Relaxed structures: TiSn2S6

In a sheet of TiSn2S6, a fraction x of the Sn atoms was replaced by Zr. Every composition used one cell of 9 atoms with 2 of these sites, and the atoms and the in-plane lattice relaxed.

A sheet of TiZr2S6, relaxed in PBEsol (GPAW):
9
Lattice="9.3725 -0.0248 0 -0.6627 3.4866 0 0 0 16.0042" pbc="T T F"
S 4.997 0.95 6.519
S 1.59 2.108 6.585
S 7.815 3.292 6.59
Zr 2.97 0.565 8.045
Ti -0.331 1.743 8.002
Zr 5.74 2.897 7.959
S 0.894 0.17 9.414
S 7.12 1.353 9.419
S 3.713 2.512 9.486
